Trigonal Li2VNbS6 from first principles

Li2VNbS6 was modelled from Li2TaNbS6 (R3; itself made from LiTaO3 by substitution) by replacing Ta by V.

Method
GPAW relaxed the cell in PBE, with GPAW's PBE PAW data sets, plane waves to 550 eV, Gaussian smearing of 0.1 eV. A copy was also relaxed with the machine-learned potential SevenNet-l3i5.

Computing times, on virtual CPUs of a shared server
Method | k-points | One run
PBE (GPAW) | 6×6×6 | 5.6 min on 2 CPUs
SevenNet-l3i5 | n/a | under 1 s on 1 CPU
One run is the wall time to compute the 10-atom cell from scratch, at fixed geometry with those k-points, plus any analysis of its bands, orbitals and charges, which differs between methods.

The formation energy's elemental references include the S8 molecule.

Structure
Trigonal, R3 (No. 146, hexagonal axes), with a = 6.252 Å, c = 16.629 Å
Li 3a (0, 0, 0.7063), 3a (0, 0, 0.2040)
S 9b (0.3000, 0.3257, 0.1017), 9b (0.3731, 0.0089, 0.2700)
Nb 3a (0, 0, 0.5003)
V 3a (0, 0, 0.9980)

Li has 6 S at 2.49 to 2.65 Å; Nb has 6 S at 2.31 to 2.65 Å; V has 6 S at 2.19 to 2.61 Å.

Properties
Method | Band gap (eV) | Formation energy (eV/atom) | Volume per atom (Å³)
PBE | 0.54 | −0.850 | 18.76
SevenNet-l3i5 | n/a | −0.829 | 18.62

In PBE the gap is indirect; the valence edge is mainly S p; the conduction edge is mainly V d.

Stability
At 0 K, SevenNet-l3i5 finds it unstable against strain.